Relaxed structures: Ca2HfSnO6

In Ca2HfSnO6 at 4.5 GPa, every Ca atom was replaced by Mg, Sr or Pb. Each began in the structure of Ca2HfSnO6, and the atoms and the lattice relaxed at 4.5 GPa within its symmetry.

Ca2HfSnO6 (Fm-3m), at 4.5 GPa, relaxed in r2SCAN (VASP):
{"group": "Fm-3m", "cell": {"a": 8.025}, "sites": [["Ca", "8c", 0.25, 0.25, 0.25], ["Hf", "4b", 0, 0, 0.5], ["O", "24e", 0, 0, 0.2493], ["Sn", "4a", 0, 0, 0]]}

Ca2HfSnO6 (Fm-3m), at 4.5 GPa, relaxed in PBE (GPAW):
{"group": "Fm-3m", "cell": {"a": 8.1}, "sites": [["Ca", "8c", 0.25, 0.25, 0.25], ["Hf", "4b", 0, 0, 0.5], ["O", "24e", 0, 0, 0.2486], ["Sn", "4a", 0, 0, 0]]}

Mg2HfSnO6 (Fm-3m), at 4.5 GPa, relaxed in r2SCAN (VASP):
{"group": "Fm-3m", "cell": {"a": 7.957}, "sites": [["Hf", "4b", 0, 0, 0.5], ["Mg", "8c", 0.25, 0.25, 0.25], ["O", "24e", 0, 0, 0.2489], ["Sn", "4a", 0, 0, 0]]}

Mg2HfSnO6 (Fm-3m), at 4.5 GPa, relaxed in PBE (GPAW):
{"group": "Fm-3m", "cell": {"a": 8.031}, "sites": [["Hf", "4b", 0, 0, 0.5], ["Mg", "8c", 0.25, 0.25, 0.25], ["O", "24e", 0, 0, 0.2481], ["Sn", "4a", 0, 0, 0]]}

Sr2HfSnO6 (Fm-3m), at 4.5 GPa, relaxed in r2SCAN (VASP):
{"group": "Fm-3m", "cell": {"a": 8.103}, "sites": [["Hf", "4b", 0, 0, 0.5], ["O", "24e", 0, 0, 0.2495], ["Sn", "4a", 0, 0, 0], ["Sr", "8c", 0.25, 0.25, 0.25]]}

Sr2HfSnO6 (Fm-3m), at 4.5 GPa, relaxed in PBE (GPAW):
{"group": "Fm-3m", "cell": {"a": 8.178}, "sites": [["Hf", "4b", 0, 0, 0.5], ["O", "24e", 0, 0, 0.2489], ["Sn", "4a", 0, 0, 0], ["Sr", "8c", 0.25, 0.25, 0.25]]}

Pb2HfSnO6 (Fm-3m), at 4.5 GPa, relaxed in r2SCAN (VASP):
{"group": "Fm-3m", "cell": {"a": 8.132}, "sites": [["Hf", "4b", 0, 0, 0.5], ["O", "24e", 0, 0, 0.2494], ["Pb", "8c", 0.25, 0.25, 0.25], ["Sn", "4a", 0, 0, 0]]}

Pb2HfSnO6 (Fm-3m), at 4.5 GPa, relaxed in PBE (GPAW):
{"group": "Fm-3m", "cell": {"a": 8.206}, "sites": [["Hf", "4b", 0, 0, 0.5], ["O", "24e", 0, 0, 0.2487], ["Pb", "8c", 0.25, 0.25, 0.25], ["Sn", "4a", 0, 0, 0]]}
